Magnetic moments of Co3Pt3C (Fd-3m)

The starting structure is that of Pd3Cu3B (Fd-3m), with Cu replaced by Co, B replaced by C, and Pd replaced by Pt.

Method
VASP relaxed the atoms and the lattice in PBE, with PBE PAW potentials (C, Co, Pt), a 520 eV cutoff, Gaussian smearing of 0.1 eV and 4×4×4 k-points along the computed cell's own vectors. The spins are collinear and spin–orbit coupling is left out, so no moment has an orbital part. An atom's moment is the part within a sphere round it, so the atoms' moments needn't add up to the cell's. In a test, such moments on V to Ni lay typically 0.2 to 0.4 μB from measured ordered moments.

Computing times, on virtual CPUs of a shared Intel Xeon server
Method | k-points | Work | Runs | Total CPU time
PBE (VASP) | 4×4×4 | 1 cell of 28 atoms, relaxed | 4 | 10 h
A total includes any relaxation, mostly from another method's geometry, and further runs for band edges, spin states, other properties or references, whose cells and meshes can differ.

The PBE formation energy is against the pure elements, each relaxed by the same method, and has no fitted corrections. In a test on known compounds, such values lay typically 0.05 eV per atom from measured enthalpies, and over 0.18 in one case of ten.

Structure
The crystal is cubic, Fd-3m (No. 227, origin choice 1), with a = 11.186 Å. These and the sites are of the conventional cell, and the computed one has 28 atoms.

Element | Site | Position | Spin moment in PBE (μB)
C | 16d | 0.1250, 0.1250, 0.6250 | 0.02
Co | 32e | 0.1723, 0.1723, 0.3277 | 1.74
Co | 16c | 0.1250, 0.1250, 0.1250 | 1.88
Pt | 48f | 0, 0, 0.3044 | 0.07

Results
Net spin moment of the 28-atom cell: PBE gives 22.40 μB
Formation energy: PBE gives 0.258 eV/atom
Volume: PBE gives 12.50 Å³ per atom

In PBE the state given has parallel spins, and no gap or one of under 0.1 eV. Its spins started with sizes of 2.5 μB on Co. The crystal was first relaxed from a start with parallel spins, and two other patterns of signs were then tried at that geometry. Both ended with much the same moments as the first. An order that wasn't tried may lie lower. The relaxation kept the symmetry of the atoms and their starting spins. Any distortions of under 0.02 Å were then averaged out.

As the formation energy is positive, the crystal is unstable against its elements in this method.